Relaxed structures: TiSi2

Films of TiSi2 with (100) faces were cut to different thicknesses. Each has the bulk's composition, and bare surfaces. The in-plane lattice was held at the bulk's, and all atoms relaxed.

The (100) surface of TiSi2 (Cmcm), 3.5 Å film, relaxed in PBEsol:
12
Lattice="13.349 0 0 0 3.5556 0 0 0 14.7582" pbc="T T F"
Si 0.827 0.889 6.193
Si 12.522 2.667 6.193
Si 9.832 0.889 6.616
Si 3.517 2.667 6.616
Ti 5.406 0.889 6.866
Ti 7.943 2.667 6.866
Ti 12.081 0.889 7.893
Ti 1.268 2.667 7.893
Si 3.158 0.889 8.142
Si 10.191 2.667 8.142
Si 7.501 0.889 8.565
Si 5.848 2.667 8.565

The (100) surface of TiSi2 (Cmcm), 5.3 Å film, relaxed in PBEsol:
18
Lattice="13.349 0 0 0 3.5556 0 0 0 16.5165" pbc="T T F"
Si 0.857 0.889 6.276
Si 12.492 2.667 6.276
Si 10.241 0.889 6.486
Si 3.108 2.667 6.486
Ti 5.141 0.889 6.677
Ti 8.208 2.667 6.677
Si 3.101 0.889 8.258
Si 7.514 0.889 8.258
Ti 12.2 0.889 8.258
Ti 1.149 2.667 8.258
Si 5.835 2.667 8.258
Si 10.248 2.667 8.258
Ti 5.141 0.889 9.839
Ti 8.208 2.667 9.839
Si 10.241 0.889 10.031
Si 3.108 2.667 10.031
Si 0.857 0.889 10.241
Si 12.492 2.667 10.241

The (100) surface of TiSi2 (Cmcm), 7.0 Å film, relaxed in PBEsol:
24
Lattice="13.349 0 0 0 3.5556 0 0 0 18.2747" pbc="T T F"
Si 0.819 0.889 6.448
Si 12.53 2.667 6.448
Ti 5.151 0.889 6.52
Si 10.202 0.889 6.522
Si 3.147 2.667 6.522
Ti 8.198 2.667 6.52
Si 7.494 0.889 8.093
Si 5.855 2.667 8.093
Si 3.248 0.889 8.228
Si 10.101 2.667 8.228
Ti 12.071 0.889 8.418
Ti 1.278 2.667 8.418
Ti 5.396 0.889 9.857
Ti 7.953 2.667 9.857
Si 9.922 0.889 10.047
Si 3.427 2.667 10.047
Si 0.819 0.889 10.182
Si 12.53 2.667 10.182
Si 3.528 0.889 11.753
Si 7.494 0.889 11.827
Ti 11.825 0.889 11.754
Ti 1.524 2.667 11.754
Si 5.855 2.667 11.827
Si 9.821 2.667 11.753
